Relaxed structures: HgZnTe2

Biaxial strain was applied to HgZnTe2 in the (001) plane. Positive strain is tensile. The atoms and the rest of the lattice relaxed, so that the only stress is the imposed one.

HgZnTe2 (P-4m2), relaxed in r2SCAN (VASP):
{"group": "P-4m2", "cell": {"a": 4.471, "c": 6.378}, "sites": [["Hg", "1a", 0, 0, 0], ["Te", "2g", 0, 0.5, 0.2718], ["Zn", "1c", 0.5, 0.5, 0.5]]}

HgZnTe2 (P-4m2), -3% biaxial strain in the (001) plane, relaxed in r2SCAN (VASP):
{"group": "P-4m2", "cell": {"a": 4.337, "c": 6.605}, "sites": [["Hg", "1a", 0, 0, 0], ["Te", "2g", 0, 0.5, 0.2716], ["Zn", "1c", 0.5, 0.5, 0.5]]}

HgZnTe2 (P-4m2), -3% biaxial strain in the (001) plane, relaxed in PBEsol (VASP):
{"group": "P-4m2", "cell": {"a": 4.308, "c": 6.545}, "sites": [["Hg", "1a", 0, 0, 0], ["Te", "2g", 0, 0.5, 0.2711], ["Zn", "1c", 0.5, 0.5, 0.5]]}

HgZnTe2 (P-4m2), -1.5% biaxial strain in the (001) plane, relaxed in r2SCAN (VASP):
{"group": "P-4m2", "cell": {"a": 4.404, "c": 6.491}, "sites": [["Hg", "1a", 0, 0, 0], ["Te", "2g", 0, 0.5, 0.2717], ["Zn", "1c", 0.5, 0.5, 0.5]]}

HgZnTe2 (P-4m2), -1.5% biaxial strain in the (001) plane, relaxed in PBEsol (VASP):
{"group": "P-4m2", "cell": {"a": 4.374, "c": 6.427}, "sites": [["Hg", "1a", 0, 0, 0], ["Te", "2g", 0, 0.5, 0.2712], ["Zn", "1c", 0.5, 0.5, 0.5]]}

HgZnTe2 (P-4m2), +1.5% biaxial strain in the (001) plane, relaxed in r2SCAN (VASP):
{"group": "P-4m2", "cell": {"a": 4.538, "c": 6.258}, "sites": [["Hg", "1a", 0, 0, 0], ["Te", "2g", 0, 0.5, 0.272], ["Zn", "1c", 0.5, 0.5, 0.5]]}

HgZnTe2 (P-4m2), +3% biaxial strain in the (001) plane, relaxed in r2SCAN (VASP):
{"group": "P-4m2", "cell": {"a": 4.605, "c": 6.136}, "sites": [["Hg", "1a", 0, 0, 0], ["Te", "2g", 0, 0.5, 0.2723], ["Zn", "1c", 0.5, 0.5, 0.5]]}

HgZnTe2 (P-4m2), +3% biaxial strain in the (001) plane, relaxed in PBEsol (VASP):
{"group": "P-4m2", "cell": {"a": 4.574, "c": 6.062}, "sites": [["Hg", "1a", 0, 0, 0], ["Te", "2g", 0, 0.5, 0.2719], ["Zn", "1c", 0.5, 0.5, 0.5]]}

HgZnTe2 (P-4m2), +3% biaxial strain in the (001) plane, other dimensions held, relaxed in r2SCAN (VASP):
{"group": "P-4m2", "cell": {"a": 4.605, "c": 6.377}, "sites": [["Hg", "1a", 0, 0, 0], ["Te", "2g", 0, 0.5, 0.2715], ["Zn", "1c", 0.5, 0.5, 0.5]]}

HgZnTe2 (P-4m2), +3% biaxial strain in the (001) plane, other dimensions held, relaxed in PBEsol (VASP):
{"group": "P-4m2", "cell": {"a": 4.574, "c": 6.308}, "sites": [["Hg", "1a", 0, 0, 0], ["Te", "2g", 0, 0.5, 0.2709], ["Zn", "1c", 0.5, 0.5, 0.5]]}
